Relaxed structures from a DFT study of interstitial As in AlP (F-43m)

They can include metastable forms and reference structures, such as a clean host or a free molecule. Learned potentials proposed many of the starting structures, and made any amorphous part.

A periodic cell (Al64AsP64, charge +2, net moment 1 μB), relaxed in r2SCAN with forces of up to 0.12 eV/Å left:
129
Lattice="-10.9567 0 10.9567 0 10.9567 10.9567 -10.9567 10.9567 0" pbc="T T T"
Al -2.74 5.473 2.731
Al -5.507 8.224 2.752
P -4.109 4.105 4.09
P -6.855 6.831 4.104
P -9.588 9.606 4.092
P -12.337 12.339 4.086
Al -8.096 8.344 5.391
Al -10.932 11.005 5.431
Al -2.743 2.744 5.466
Al -5.452 5.479 5.462
Al -10.958 16.427 5.48
P -12.448 9.696 6.733
P -6.776 4.037 6.798
As -9.412 6.794 6.767
P -4.088 6.832 6.84
P -15.09 12.331 6.818
P -9.593 12.335 6.836
P -12.329 15.053 6.844
P -6.785 9.6 6.858
Al -8.178 10.984 8.139
Al -5.414 8.212 8.215
Al -13.776 11 8.222
Al -16.415 13.663 8.232
Al -10.961 13.697 8.217
Al -5.51 13.677 8.214
Al -13.683 16.423 8.221
Al -8.235 16.428 8.216
Al -10.961 19.17 8.222
Al -8.017 5.315 8.272
Al -11.561 8.443 8.38
P -9.617 7.344 8.998
P -9.551 9.561 9.545
P -9.579 4.108 9.582
P -6.737 6.822 9.613
P -15.11 9.597 9.583
P -4.087 9.588 9.595
P -17.821 12.331 9.59
P -12.331 12.303 9.574
P -6.873 12.303 9.593
P -15.043 15.039 9.587
P -9.602 15.059 9.589
P -12.326 17.796 9.59
P -12.556 6.8 9.69
Al -10.949 5.501 10.944
Al -5.46 10.959 10.947
Al -13.842 8.243 11.042
Al -11.054 10.94 11.011
Al -16.462 10.968 10.969
Al -0.003 10.955 10.958
Al -19.174 13.692 10.973
Al -13.691 13.676 10.972
Al -8.243 13.684 10.951
Al -2.741 13.696 10.955
Al -16.366 16.386 11.006
Al -10.965 16.428 10.961
Al -5.529 16.419 10.961
Al -13.679 19.168 10.962
Al -8.235 19.175 10.959
Al -8.107 8.165 11.05
P -12.325 4.127 12.301
P -9.589 6.854 12.336
P -17.822 9.588 12.328
P -6.815 9.608 12.348
P -20.554 12.336 12.322
P -15.071 12.321 12.333
P -9.603 12.284 12.307
P -4.113 12.333 12.323
P -6.888 15.049 12.337
P -17.8 15.059 12.335
P -12.325 15.053 12.333
P -15.04 17.802 12.347
P -9.6 17.802 12.329
P -12.321 20.541 12.334
P -15.137 6.818 12.365
P -12.369 9.551 12.357
Al -10.967 2.754 13.677
Al -10.964 8.205 13.722
Al -8.234 10.938 13.705
Al -19.175 10.979 13.681
Al -13.717 10.961 13.719
Al -2.744 10.956 13.682
Al -16.433 13.69 13.706
Al -10.973 13.671 13.696
Al -5.492 13.692 13.691
Al -19.174 16.421 13.702
Al -13.691 16.415 13.707
Al -8.248 16.432 13.698
Al -16.431 19.152 13.704
Al -10.955 19.17 13.693
P -15.086 20.553 15.049
P -12.334 6.834 15.068
P -15.074 9.579 15.072
P -9.6 9.58 15.072
P -17.805 12.325 15.069
P -12.335 12.322 15.078
P -6.868 12.321 15.052
P -20.553 15.063 15.057
P -15.069 15.063 15.074
P -9.606 15.057 15.081
P -17.819 17.802 15.06
P -12.335 17.813 15.076
Al -13.688 8.216 16.433
Al -8.233 8.205 16.438
Al -10.965 10.949 16.443
Al -5.511 10.946 16.426
Al -16.406 10.982 16.428
Al -19.174 13.705 16.42
Al -13.71 13.687 16.441
Al -8.233 13.668 16.432
Al -16.464 16.42 16.424
Al -11.067 16.357 16.412
Al -13.77 19.145 16.398
P -12.329 9.583 17.808
P -15.063 12.332 17.819
P -9.598 12.322 17.808
P -17.82 15.059 17.805
P -12.365 15.054 17.846
P -20.556 17.799 17.807
P -15.113 17.805 17.795
P -17.828 20.543 17.802
Al -13.684 10.959 19.176
Al -8.231 10.952 19.18
Al -10.955 13.683 19.179
Al -13.81 16.393 19.156
Al -16.477 19.171 19.175
P -12.324 12.332 20.548
P -17.832 17.8 20.546
P -20.554 20.545 20.546
P -15.117 15.035 20.561

A periodic cell (Al27AsP27, charge +2, net moment 1 μB), relaxed in r2SCAN with forces of up to 0.27 eV/Å left:
55
Lattice="-8.2175 0 8.2175 0 8.2175 8.2175 -8.2175 8.2175 0" pbc="T T T"
Al -5.476 5.467 0.029
Al -8.196 8.205 0.028
Al -5.48 8.192 2.75
Al -5.502 2.774 2.809
Al -8.213 5.458 2.776
Al -2.771 5.483 2.813
Al -10.892 8.16 2.812
Al -8.19 10.894 2.807
P -6.84 6.837 4.135
P -4.109 4.097 4.182
P -9.584 9.575 4.186
Al -8.223 2.731 5.495
Al -5.503 5.453 5.5
Al -8.263 8.141 5.479
Al -13.706 8.202 5.508
Al -10.963 10.937 5.543
Al -8.189 13.674 5.537
P -3.925 6.823 6.749
P -6.871 4.093 6.9
P -9.658 6.806 6.875
P -12.343 9.569 6.872
P -6.836 9.598 6.885
P -9.558 12.296 6.885
As -6.574 7.203 7.641
Al -4.728 8.723 7.924
Al -11.001 8.194 8.246
Al -13.707 10.924 8.24
Al -10.886 2.79 8.266
Al -8.414 5.307 8.254
Al -8.223 10.965 8.314
Al -10.891 13.669 8.275
P -12.33 6.819 9.624
P -15.062 9.573 9.622
P -9.62 9.578 9.59
P -12.343 12.336 9.57
P -6.835 12.326 9.626
P -9.556 15.061 9.62
P -9.625 4.048 9.742
P -7.149 6.657 9.792
P -3.957 9.707 9.767
Al -10.965 10.972 10.947
Al -8.301 8.287 11.04
Al -13.669 13.646 10.998
P -12.298 9.565 12.304
P -9.593 12.308 12.338
P -12.345 15.064 12.338
P -9.54 6.807 12.359
P -6.843 9.586 12.356
P -15.057 12.294 12.373
Al -10.834 8.267 13.625
Al -13.602 10.956 13.662
Al -10.99 13.653 13.685
P -9.572 9.597 15.114
P -12.319 12.302 15.109
P -15.054 15.054 15.1

A periodic cell (Al27AsP27, charge +1), relaxed in r2SCAN with forces of up to 0.10 eV/Å left:
55
Lattice="-8.2175 0 8.2175 0 8.2175 8.2175 -8.2175 8.2175 0" pbc="T T T"
Al -2.702 2.707 0.004
Al -5.397 5.384 0.063
Al -5.45 2.89 2.635
Al -8.237 10.859 2.746
Al -2.762 0.052 2.754
Al -2.709 5.449 2.767
Al -8.238 5.497 2.781
Al -5.474 8.187 2.77
P -4.104 4.125 4.143
P -6.856 6.846 4.141
P -9.616 9.565 4.167
Al -5.147 0.738 5.155
Al -8.236 2.808 5.511
Al -5.482 5.487 5.512
Al -8.223 8.197 5.519
Al -2.739 8.18 5.519
Al -5.49 10.881 5.51
Al -10.957 10.971 5.523
Al -8.357 13.455 5.528
Al -10.935 5.462 5.56
P -6.846 4.122 6.886
P -9.576 6.837 6.907
P -4.121 6.844 6.894
P -6.877 9.57 6.9
P -12.256 9.669 6.988
P -9.69 12.247 6.969
Al -8.205 5.464 8.275
Al -10.926 8.177 8.283
Al -5.495 8.202 8.25
Al -8.232 10.922 8.282
Al -13.728 10.986 8.285
Al -11.013 13.688 8.293
Al -8.256 16.412 8.269
P -9.571 4.072 9.615
P -12.311 6.822 9.621
P -6.841 6.84 9.645
P -15.06 9.532 9.593
P -4.122 9.606 9.584
P -6.892 12.385 9.578
P -9.637 15.074 9.648
P -9.593 9.567 9.661
P -12.359 12.321 9.665
Al -8.205 8.198 11.012
Al -10.977 10.938 11.005
Al -13.769 13.633 11.03
P -6.916 9.89 12.141
P -9.622 12.349 12.35
P -9.575 6.806 12.393
P -12.32 9.544 12.361
P -15.116 12.193 12.359
P -12.315 15.026 12.366
As -6.426 7.066 13.233
P -9.553 9.564 15.061
P -12.316 12.274 15.067
P -15.317 14.692 15.323

A periodic cell (Al27AsP27, charge +4, net moment 1 μB), relaxed in HSE06:
55
Lattice="-8.2175 0 8.2175 0 8.2175 8.2175 -8.2175 8.2175 0" pbc="T T T"
Al -5.514 2.823 2.805
Al -8.107 5.403 2.81
Al -10.95 8.232 2.922
P -4.027 4.109 4.105
P -6.813 6.886 4.102
P -9.513 9.609 4.119
Al -8.091 2.809 5.401
Al -5.516 5.396 5.391
Al -10.899 5.497 5.502
Al -8.194 8.211 5.496
Al -13.58 8.284 5.455
Al -10.889 10.957 5.487
P -9.541 6.853 6.849
P -12.23 9.593 6.845
P -6.833 9.622 6.811
P -9.508 12.33 6.834
P -6.81 4.114 6.874
P -4.086 6.838 6.855
Al -13.585 10.972 8.149
Al -8.183 5.506 8.208
As -16.202 8.188 8.233
Al -10.883 8.218 8.214
Al -5.622 8.226 8.208
Al -2.771 8.2 8.246
Al -8.192 10.938 8.221
Al -10.946 13.52 8.203
Al -10.919 2.893 8.267
Al -13.591 5.479 8.258
P -6.811 12.34 9.544
P -9.499 4.133 9.608
P -6.82 6.828 9.607
P -12.24 6.855 9.582
P -14.938 9.635 9.582
P -9.539 9.585 9.582
P -4.083 9.584 9.59
P -12.307 12.299 9.625
P -9.639 15.042 9.631
Al -10.901 5.483 10.946
Al -8.181 8.225 10.93
Al -10.893 10.928 10.937
Al -13.598 8.165 10.955
Al -16.394 10.969 10.969
Al -13.661 13.696 10.96
P -9.506 6.829 12.3
P -12.29 9.608 12.319
P -6.804 9.567 12.316
P -15.01 12.33 12.33
P -9.58 12.323 12.33
P -12.31 15.031 12.356
Al -10.924 8.158 13.544
Al -13.657 10.96 13.693
Al -16.387 13.695 13.685
P -12.29 12.335 15.042
P -14.908 15.072 15.008
P -9.526 9.543 15.107

A periodic cell (Al27AsP27, charge +3), relaxed in HSE06:
55
Lattice="-8.2175 0 8.2175 0 8.2175 8.2175 -8.2175 8.2175 0" pbc="T T T"
Al -5.495 2.86 2.769
Al -8.149 5.454 2.775
Al -11.044 8.197 2.973
P -4.019 4.135 4.1
P -6.814 6.899 4.087
P -9.543 9.598 4.098
Al -5.343 0.113 5.432
Al -8.089 2.8 5.416
Al -5.496 5.437 5.391
Al -10.899 5.479 5.501
Al -8.199 8.223 5.481
Al -10.858 10.997 5.481
P -9.539 6.854 6.842
P -12.204 9.626 6.828
P -6.835 9.618 6.822
P -6.795 4.131 6.857
P -4.065 6.848 6.881
P -9.519 12.387 6.86
Al -13.605 10.954 8.14
Al -10.887 2.861 8.244
Al -13.583 5.502 8.206
Al -8.177 5.505 8.204
As -16.164 8.062 8.24
Al -10.878 8.233 8.205
Al -5.585 8.232 8.214
Al -8.186 10.972 8.213
Al -2.661 8.168 8.313
Al -11.015 13.498 8.272
P -14.947 9.619 9.515
P -6.811 12.39 9.528
P -9.497 4.129 9.602
P -6.815 6.834 9.603
P -12.239 6.865 9.567
P -9.528 9.603 9.575
P -4.072 9.59 9.588
P -12.363 12.235 9.642
P -9.882 14.922 9.808
Al -10.889 5.502 10.937
Al -13.612 8.192 10.926
Al -8.169 8.239 10.928
Al -16.391 10.923 10.931
Al -10.899 10.921 10.954
Al -13.682 13.671 10.965
P -9.493 6.842 12.304
P -12.286 9.582 12.331
P -6.787 9.609 12.288
P -15.041 12.298 12.322
P -9.564 12.315 12.332
P -12.369 14.997 12.405
Al -10.896 8.174 13.583
Al -13.66 10.949 13.687
Al -16.355 13.717 13.693
P -14.832 15.113 14.927
P -12.278 12.307 15.045
P -9.47 9.519 15.122

A periodic cell (Al27AsP27, charge +2, net moment 1 μB), relaxed in HSE06:
55
Lattice="-8.2175 0 8.2175 0 8.2175 8.2175 -8.2175 8.2175 0" pbc="T T T"
Al -5.401 5.412 0.014
As -0.614 1.719 1.597
Al -5.447 8.172 2.743
Al -2.768 5.471 2.815
Al -0.334 3.234 3.476
P -4.117 4.083 4.125
P -6.859 6.86 4.084
P -9.705 9.554 4.284
Al -13.617 8.226 5.429
Al -10.884 5.46 5.453
Al -5.47 5.503 5.454
Al -8.159 8.198 5.53
Al -5.406 10.889 5.518
Al -11.028 10.999 5.602
P -6.842 4.111 6.785
P -4.074 6.844 6.816
P -9.533 12.339 6.844
P -9.546 6.818 6.861
P -12.303 9.547 6.894
P -6.81 9.581 6.87
Al -5.403 2.825 8.116
Al -2.745 10.88 8.134
Al -8.109 5.493 8.193
Al -2.71 5.485 8.194
Al -10.892 8.198 8.232
Al -5.424 8.201 8.202
Al -8.185 10.949 8.222
P -14.889 9.427 9.28
P -9.518 15.067 9.546
P -9.53 4.095 9.575
P -12.273 6.818 9.582
P -6.806 6.866 9.579
P -9.547 9.581 9.579
P -4.071 9.581 9.579
P -12.282 12.329 9.567
P -6.806 12.311 9.575
Al -5.404 5.519 10.898
Al -8.184 8.217 10.941
Al -10.914 10.949 10.927
Al -5.457 10.935 10.939
Al -8.181 13.674 10.923
Al -10.943 16.399 10.92
P -9.529 6.814 12.307
P -12.308 9.585 12.276
P -6.802 9.565 12.303
P -9.55 12.322 12.286
P -12.262 15.046 12.316
P -14.884 12.427 12.431
Al -10.95 8.181 13.629
Al -8.184 10.939 13.626
Al -16.37 13.73 13.735
P -9.543 9.544 14.973
P -12.257 12.318 15.037
P -14.892 14.985 14.992
Al -16.374 16.254 16.198

A periodic cell (Al27AsP27, charge +1), relaxed in HSE06:
55
Lattice="-8.2175 0 8.2175 0 8.2175 8.2175 -8.2175 8.2175 0" pbc="T T T"
As -0.453 1.767 1.657
Al -5.444 2.72 2.722
Al -10.898 8.225 2.719
Al -2.732 5.425 2.807
Al -8.533 11.304 3.536
P -4.126 4.093 4.142
P -6.875 6.912 4.055
P -9.808 9.553 4.409
Al -5.49 5.541 5.428
Al -13.637 8.195 5.442
Al -10.903 5.451 5.459
Al -8.201 8.21 5.537
Al -5.402 10.902 5.519
Al -11.081 10.993 5.66
P -6.85 4.137 6.763
P -4.078 6.859 6.804
P -9.554 6.803 6.871
P -12.35 9.528 6.922
P -6.818 9.584 6.866
P -9.554 12.346 6.855
Al -5.404 2.86 8.097
Al -13.609 5.4 8.214
Al -8.124 5.484 8.208
Al -2.704 5.514 8.2
Al -10.908 8.184 8.236
Al -5.418 8.217 8.202
Al -8.193 10.955 8.22
P -14.814 9.402 9.152
P -9.512 15.09 9.538
P -9.508 4.079 9.58
P -12.262 6.785 9.594
P -6.8 6.868 9.573
P -9.553 9.576 9.578
P -4.058 9.582 9.583
P -6.805 12.312 9.576
P -12.286 12.352 9.56
Al -5.416 5.515 10.915
Al -13.665 8.203 10.901
Al -8.184 8.21 10.944
Al -10.923 10.958 10.919
Al -8.185 13.693 10.909
P -9.539 6.81 12.3
P -12.324 9.591 12.259
P -6.794 9.562 12.3
P -9.552 12.334 12.274
P -12.255 15.053 12.307
P -14.904 12.413 12.433
Al -10.953 8.194 13.601
Al -8.187 10.939 13.611
Al -16.385 13.708 13.718
P -9.547 9.537 14.926
P -14.927 14.952 14.991
P -12.226 12.277 15.061
Al -8.16 8.075 16.18
Al -10.877 10.854 16.39

A periodic cell (Al27AsP27, net moment 1 μB), relaxed in HSE06:
55
Lattice="-8.2175 0 8.2175 0 8.2175 8.2175 -8.2175 8.2175 0" pbc="T T T"
Al -0.117 0.198 0.144
Al -5.458 5.399 0.065
Al -5.462 8.192 2.736
P -4.085 4.088 4.082
P -6.841 6.824 4.084
P -9.572 9.564 4.071
Al -5.171 0.307 5.236
Al -5.448 5.468 5.446
Al -8.207 8.197 5.447
Al -10.924 10.933 5.441
Al -8.193 2.77 5.463
Al -2.72 8.182 5.472
Al -5.472 10.914 5.45
Al -8.249 13.584 5.471
P -6.827 4.13 6.83
P -9.572 6.825 6.814
P -4.089 6.822 6.838
P -6.834 9.55 6.826
P -9.607 12.229 6.828
P -12.242 9.654 6.886
P -7.573 14.661 7.569
Al -5.453 2.783 8.203
Al -8.213 5.468 8.209
Al -10.925 8.179 8.199
Al -5.457 8.194 8.199
Al -8.214 10.892 8.204
Al -10.925 13.662 8.19
P -9.578 4.09 9.569
P -12.315 6.839 9.572
P -6.819 6.821 9.569
P -9.572 9.539 9.597
P -14.997 9.62 9.59
P -4.09 9.582 9.552
P -6.841 12.237 9.602
P -12.3 12.331 9.589
P -9.603 15.039 9.592
Al -10.93 5.464 10.946
Al -8.181 8.169 10.949
Al -2.693 8.219 10.886
Al -16.424 10.92 10.927
Al -10.938 10.934 10.942
Al -5.449 10.933 10.931
Al -8.2 13.669 10.925
Al -13.696 13.666 10.966
P -12.218 15.06 12.198
P -9.551 6.824 12.335
P -12.295 9.558 12.312
P -6.856 9.625 12.281
P -15.085 12.245 12.286
P -9.579 12.323 12.305
Al -10.959 13.681 13.673
As -14.195 14.689 14.176
P -9.587 9.619 15.015
P -12.317 12.282 15.052
Al -10.946 10.948 16.408

A periodic cell (Al27AsP27, charge -1), relaxed in HSE06:
55
Lattice="-8.2175 0 8.2175 0 8.2175 8.2175 -8.2175 8.2175 0" pbc="T T T"
Al -0.123 0.199 0.118
P -4.077 4.089 4.076
P -6.835 6.817 4.072
P -9.567 9.557 4.08
Al -5.243 0.302 5.246
Al -8.204 2.791 5.449
Al -5.439 5.47 5.442
Al -10.918 10.934 5.447
Al -8.204 8.181 5.45
Al -5.458 10.914 5.462
Al -8.197 13.668 5.506
P -6.829 4.139 6.831
P -9.585 6.817 6.817
P -4.072 6.82 6.838
P -6.827 9.533 6.828
P -9.581 12.234 6.805
P -12.26 9.656 6.868
P -7.629 14.665 7.628
Al -5.446 2.79 8.206
Al -8.216 5.472 8.22
Al -10.949 8.179 8.192
Al -5.45 8.182 8.209
Al -8.201 10.901 8.201
Al -10.893 13.655 8.185
Al -5.503 13.667 8.189
P -12.329 6.824 9.549
P -9.572 4.08 9.577
P -6.815 6.816 9.59
P -9.578 9.546 9.58
P -15.004 9.626 9.577
P -4.076 9.556 9.57
P -6.8 12.231 9.574
P -12.297 12.344 9.59
P -9.601 15.038 9.604
Al -10.933 5.472 10.933
Al -13.68 8.186 10.927
Al -16.41 10.916 10.94
Al -10.94 10.935 10.941
Al -5.445 10.934 10.917
Al -8.178 13.653 10.89
Al -10.911 16.409 10.917
Al -8.189 8.182 10.952
Al -13.699 13.658 11.005
P -12.229 15.053 12.234
P -9.551 6.824 12.326
P -12.304 9.551 12.304
P -6.867 9.659 12.263
P -15.094 12.238 12.313
P -9.585 12.342 12.293
Al -10.927 8.186 13.68
Al -10.994 13.656 13.699
As -14.186 14.7 14.183
P -9.581 9.628 15.004
P -12.301 12.235 15.093
Al -10.934 10.919 16.415

A periodic cell (Al27AsP27, charge -3), relaxed in HSE06:
55
Lattice="-8.2175 0 8.2175 0 8.2175 8.2175 -8.2175 8.2175 0" pbc="T T T"
Al -2.725 2.724 0.034
Al -2.567 0.173 2.532
Al -2.749 5.445 2.769
Al -5.51 8.186 2.759
P -4.109 4.05 4.132
P -6.89 6.835 4.137
P -9.499 9.649 4.08
P -11.555 7.566 4.435
Al -8.203 2.732 5.484
Al -5.505 5.433 5.469
Al -8.323 8.163 5.513
Al -2.72 8.199 5.493
Al -10.968 10.831 5.504
Al -5.488 10.953 5.527
Al -8.219 13.687 5.561
P -4.114 6.82 6.822
P -6.875 9.544 6.824
P -9.593 12.269 6.843
P -6.832 4.085 6.853
P -12.384 9.553 6.926
P -9.578 6.732 6.953
Al -10.953 8.175 8.23
Al -5.504 8.191 8.182
Al -8.24 10.889 8.229
Al -10.923 13.666 8.166
Al -8.209 16.385 8.24
Al -8.166 5.404 8.303
Al -13.713 10.967 8.285
Al -5.493 13.657 8.25
P -6.873 6.908 9.543
P -4.142 9.591 9.526
P -12.25 12.307 9.515
P -9.609 4.092 9.635
P -12.339 6.826 9.625
P -15.067 9.551 9.592
P -9.613 9.553 9.633
P -6.87 12.277 9.607
P -9.575 15.022 9.552
Al -5.926 5.007 10.546
Al -8.155 2.758 10.913
Al -8.204 8.191 10.966
Al -5.492 10.898 10.974
Al -10.968 10.96 10.962
Al -8.241 13.667 10.974
P -12.339 9.576 12.343
P -9.579 6.821 12.352
P -6.837 9.534 12.361
P -9.618 12.325 12.355
P -15.213 12.209 12.453
As -13.211 14.124 12.561
Al -11.026 13.698 13.711
Al -13.637 16.342 13.683
P -9.567 9.578 15.089
P -15.064 15.072 15.126
P -12.307 12.266 15.159

A periodic cell (Al27AsP27, charge +5), relaxed in HSE06:
55
Lattice="-8.2175 0 8.2175 0 8.2175 8.2175 -8.2175 8.2175 0" pbc="T T T"
Al -5.53 2.805 2.833
Al -8.081 5.37 2.839
Al -10.902 8.306 2.911
P -4.031 4.091 4.109
P -6.815 6.875 4.119
P -9.48 9.628 4.145
Al -8.1 2.829 5.379
Al -5.531 5.363 5.39
Al -10.899 5.516 5.501
Al -8.189 8.202 5.514
Al -13.595 8.275 5.467
Al -10.913 10.931 5.493
P -4.099 6.834 6.833
P -6.827 9.628 6.805
P -9.495 12.287 6.808
P -6.826 4.097 6.885
P -9.541 6.852 6.856
P -12.249 9.574 6.864
Al -10.914 13.519 8.124
Al -8.187 5.507 8.212
As -16.232 8.246 8.226
Al -10.884 8.209 8.221
Al -5.649 8.221 8.203
Al -2.829 8.209 8.218
Al -8.191 10.918 8.225
Al -13.583 10.977 8.158
Al -10.931 2.918 8.296
Al -13.598 5.461 8.294
P -9.485 15.115 9.523
P -9.494 4.14 9.62
P -12.241 6.847 9.587
P -6.821 6.824 9.609
P -14.945 9.606 9.623
P -9.543 9.578 9.58
P -4.093 9.589 9.587
P -12.269 12.34 9.606
P -6.815 12.312 9.557
Al -8.19 8.216 10.922
Al -10.89 10.932 10.919
Al -10.912 5.472 10.952
Al -13.582 8.133 10.983
Al -16.39 10.997 10.992
Al -13.636 13.717 10.95
P -9.507 6.816 12.29
P -6.828 9.545 12.332
P -12.29 9.627 12.315
P -9.602 12.332 12.323
P -14.979 12.355 12.33
P -12.272 15.065 12.325
Al -10.944 8.128 13.51
Al -13.653 10.969 13.698
Al -16.408 13.678 13.672
P -12.293 12.351 15.041
P -9.54 9.531 15.104
P -14.976 15.061 15.072

A periodic cell (Al27AsP27, charge +4, net moment 1 μB), relaxed in DD-RSH-CAM:
55
Lattice="-8.2175 0 8.2175 0 8.2175 8.2175 -8.2175 8.2175 0" pbc="T T T"
Al -5.514 2.823 2.806
Al -8.106 5.403 2.81
Al -10.95 8.231 2.921
P -4.026 4.108 4.105
P -6.813 6.888 4.102
P -9.514 9.608 4.119
Al -8.089 2.809 5.401
Al -5.517 5.395 5.39
Al -10.899 5.497 5.502
Al -8.195 8.211 5.496
Al -13.58 8.284 5.456
Al -10.889 10.956 5.487
P -9.541 6.853 6.849
P -12.23 9.593 6.845
P -6.833 9.622 6.811
P -9.509 12.33 6.834
P -6.81 4.114 6.875
P -4.086 6.837 6.855
Al -13.586 10.971 8.149
Al -8.183 5.506 8.209
As -16.203 8.187 8.231
Al -10.883 8.218 8.214
Al -5.621 8.226 8.208
Al -2.772 8.201 8.246
Al -8.192 10.937 8.221
Al -10.946 13.522 8.204
Al -10.919 2.891 8.268
Al -13.592 5.479 8.258
P -6.811 12.339 9.543
P -9.498 4.133 9.608
P -6.82 6.828 9.607
P -12.24 6.856 9.582
P -14.94 9.633 9.58
P -9.539 9.585 9.582
P -4.084 9.585 9.591
P -12.308 12.298 9.625
P -9.636 15.044 9.63
Al -10.9 5.483 10.946
Al -8.181 8.225 10.929
Al -10.893 10.928 10.937
Al -13.599 8.165 10.954
Al -16.395 10.968 10.969
Al -13.66 13.696 10.96
P -9.506 6.829 12.3
P -12.29 9.608 12.319
P -6.804 9.566 12.316
P -15.01 12.33 12.33
P -9.581 12.323 12.33
P -12.311 15.032 12.357
Al -10.924 8.157 13.546
Al -13.657 10.96 13.693
Al -16.388 13.696 13.686
P -12.29 12.335 15.042
P -14.909 15.074 15.008
P -9.524 9.543 15.107

A periodic cell (Al27AsP27, charge +3), relaxed in DD-RSH-CAM:
55
Lattice="-8.2175 0 8.2175 0 8.2175 8.2175 -8.2175 8.2175 0" pbc="T T T"
Al -5.496 2.861 2.77
Al -8.147 5.454 2.775
Al -11.045 8.197 2.972
P -4.018 4.135 4.1
P -6.814 6.9 4.087
P -9.544 9.598 4.098
Al -5.343 0.113 5.432
Al -8.087 2.8 5.415
Al -5.497 5.436 5.391
Al -10.899 5.479 5.501
Al -8.199 8.223 5.481
Al -10.858 10.996 5.481
P -9.539 6.855 6.842
P -12.203 9.626 6.829
P -6.835 9.618 6.822
P -6.795 4.132 6.858
P -4.066 6.846 6.881
P -9.519 12.387 6.86
Al -13.606 10.953 8.14
Al -10.887 2.859 8.245
Al -13.584 5.503 8.206
Al -8.176 5.505 8.204
As -16.165 8.063 8.238
Al -10.878 8.233 8.205
Al -5.584 8.232 8.214
Al -8.186 10.971 8.213
Al -2.661 8.168 8.313
Al -11.015 13.499 8.272
P -14.948 9.619 9.514
P -6.811 12.39 9.526
P -9.497 4.129 9.602
P -6.815 6.834 9.603
P -12.239 6.865 9.567
P -9.528 9.603 9.575
P -4.072 9.591 9.589
P -12.363 12.234 9.642
P -9.88 14.923 9.808
Al -10.888 5.502 10.937
Al -13.613 8.191 10.926
Al -8.169 8.239 10.928
Al -16.392 10.923 10.931
Al -10.899 10.921 10.954
Al -13.682 13.672 10.965
P -9.493 6.842 12.304
P -12.286 9.582 12.331
P -6.787 9.608 12.287
P -15.04 12.299 12.322
P -9.564 12.315 12.331
P -12.369 14.997 12.405
Al -10.896 8.173 13.585
Al -13.66 10.949 13.687
Al -16.356 13.717 13.693
P -14.833 15.114 14.927
P -12.278 12.307 15.045
P -9.469 9.52 15.122

A periodic cell (Al27AsP27, charge +2, net moment 1 μB), relaxed in DD-RSH-CAM:
55
Lattice="-8.2175 0 8.2175 0 8.2175 8.2175 -8.2175 8.2175 0" pbc="T T T"
Al -5.4 5.412 0.015
As -0.615 1.719 1.597
Al -5.449 8.173 2.744
Al -2.768 5.47 2.815
Al -0.333 3.235 3.476
P -4.117 4.083 4.125
P -6.859 6.86 4.084
P -9.705 9.554 4.282
Al -13.617 8.226 5.429
Al -10.885 5.46 5.453
Al -5.469 5.503 5.454
Al -8.159 8.198 5.53
Al -5.406 10.889 5.519
Al -11.028 10.998 5.602
P -6.842 4.111 6.784
P -4.074 6.844 6.816
P -9.533 12.339 6.844
P -9.546 6.819 6.861
P -12.304 9.547 6.895
P -6.81 9.581 6.871
Al -5.404 2.825 8.117
Al -2.745 10.878 8.135
Al -8.108 5.493 8.193
Al -2.71 5.484 8.193
Al -10.892 8.197 8.232
Al -5.424 8.2 8.202
Al -8.185 10.949 8.222
P -14.89 9.427 9.279
P -9.518 15.066 9.546
P -9.53 4.095 9.574
P -12.273 6.819 9.582
P -6.806 6.866 9.579
P -9.547 9.581 9.579
P -4.073 9.581 9.579
P -12.283 12.329 9.567
P -6.806 12.311 9.575
Al -5.404 5.519 10.898
Al -8.184 8.216 10.941
Al -10.914 10.949 10.927
Al -5.457 10.935 10.939
Al -8.18 13.673 10.923
Al -10.943 16.399 10.918
P -9.529 6.814 12.307
P -12.308 9.585 12.276
P -6.802 9.565 12.303
P -9.55 12.322 12.286
P -12.261 15.046 12.316
P -14.881 12.428 12.433
Al -10.95 8.181 13.629
Al -8.183 10.939 13.626
Al -16.37 13.73 13.735
P -9.543 9.545 14.973
P -12.257 12.318 15.038
P -14.891 14.986 14.992
Al -16.374 16.254 16.199

A periodic cell (Al27AsP27, charge +1), relaxed in DD-RSH-CAM:
55
Lattice="-8.2175 0 8.2175 0 8.2175 8.2175 -8.2175 8.2175 0" pbc="T T T"
As -0.454 1.767 1.657
Al -5.445 2.721 2.722
Al -10.898 8.225 2.717
Al -2.732 5.425 2.808
Al -8.532 11.306 3.538
P -4.125 4.093 4.143
P -6.875 6.912 4.055
P -9.808 9.553 4.407
Al -5.489 5.541 5.428
Al -13.637 8.194 5.442
Al -10.903 5.451 5.459
Al -8.2 8.211 5.536
Al -5.402 10.902 5.52
Al -11.081 10.992 5.661
P -6.851 4.138 6.762
P -4.078 6.859 6.804
P -9.554 6.804 6.871
P -12.351 9.528 6.923
P -6.818 9.585 6.866
P -9.554 12.346 6.854
Al -5.405 2.861 8.098
Al -13.609 5.4 8.214
Al -8.124 5.483 8.208
Al -2.704 5.513 8.2
Al -10.908 8.184 8.236
Al -5.419 8.217 8.202
Al -8.193 10.955 8.22
P -14.815 9.402 9.151
P -9.512 15.09 9.538
P -9.509 4.078 9.579
P -12.262 6.785 9.594
P -6.8 6.869 9.573
P -9.553 9.576 9.578
P -4.059 9.582 9.583
P -6.805 12.312 9.576
P -12.285 12.352 9.561
Al -5.416 5.516 10.915
Al -13.667 8.203 10.902
Al -8.184 8.21 10.944
Al -10.923 10.957 10.919
Al -8.185 13.692 10.909
P -9.538 6.81 12.301
P -12.324 9.591 12.259
P -6.794 9.562 12.3
P -9.552 12.334 12.274
P -12.255 15.054 12.307
P -14.902 12.415 12.434
Al -10.953 8.194 13.601
Al -8.187 10.939 13.611
Al -16.385 13.708 13.718
P -9.546 9.537 14.926
P -14.927 14.952 14.991
P -12.225 12.277 15.062
Al -8.16 8.074 16.18
Al -10.877 10.853 16.391
